Relaxed structures: InBi

Biaxial strain was applied to InBi in the (100) plane. Positive strain is tensile. The atoms and the rest of the lattice relaxed, so that the only stress is the imposed one.

InBi (P4/nmm), +1.5% biaxial strain in the (100) plane, relaxed in PBEsol (VASP):
{"group": "Pmmn", "origin": 2, "cell": {"a": 4.814, "b": 4.958, "c": 4.984}, "sites": [["Bi", "2b", 0.25, 0.75, 0.3886], ["In", "2a", 0.25, 0.25, 0.0066]]}

InBi (P4/nmm), +1.5% biaxial strain in the (100) plane, relaxed in r2SCAN (VASP):
{"group": "Pmmn", "origin": 2, "cell": {"a": 4.795, "b": 4.947, "c": 5.387}, "sites": [["Bi", "2b", 0.25, 0.75, 0.353], ["In", "2a", 0.25, 0.25, 0.006]]}

InBi (P4/nmm), +3% biaxial strain in the (100) plane, relaxed in PBEsol (VASP):
{"group": "Pmmn", "origin": 2, "cell": {"a": 4.733, "b": 5.031, "c": 5.057}, "sites": [["Bi", "2b", 0.25, 0.75, 0.3844], ["In", "2a", 0.25, 0.25, 0.0133]]}

InBi (P4/nmm), +3% biaxial strain in the (100) plane, relaxed in r2SCAN (VASP):
{"group": "Pmmn", "origin": 2, "cell": {"a": 4.733, "b": 5.02, "c": 5.467}, "sites": [["Bi", "2b", 0.25, 0.75, 0.3478], ["In", "2a", 0.25, 0.25, 0.0116]]}

InBi (P4/nmm), +4.5% biaxial strain in the (100) plane, relaxed in PBEsol (VASP):
{"group": "Pmmn", "origin": 2, "cell": {"a": 4.655, "b": 5.104, "c": 5.131}, "sites": [["Bi", "2b", 0.25, 0.75, 0.3796], ["In", "2a", 0.25, 0.25, 0.0204]]}

InBi (P4/nmm), +4.5% biaxial strain in the (100) plane, relaxed in r2SCAN (VASP):
{"group": "Pmmn", "origin": 2, "cell": {"a": 4.679, "b": 5.093, "c": 5.546}, "sites": [["Bi", "2b", 0.25, 0.75, 0.3422], ["In", "2a", 0.25, 0.25, 0.0167]]}

InBi (P4/nmm), +4.5% biaxial strain in the (100) plane, other dimensions held, relaxed in PBEsol (VASP):
{"group": "Pmmn", "origin": 2, "cell": {"a": 4.885, "b": 5.104, "c": 5.131}, "sites": [["Bi", "2b", 0.25, 0.75, 0.3729], ["In", "2a", 0.25, 0.25, 0.0091]]}

InBi (P4/nmm), +4.5% biaxial strain in the (100) plane, other dimensions held, relaxed in r2SCAN (VASP):
{"group": "Pmmn", "origin": 2, "cell": {"a": 4.874, "b": 5.093, "c": 5.546}, "sites": [["Bi", "2b", 0.25, 0.75, 0.3369], ["In", "2a", 0.25, 0.25, 0.0074]]}
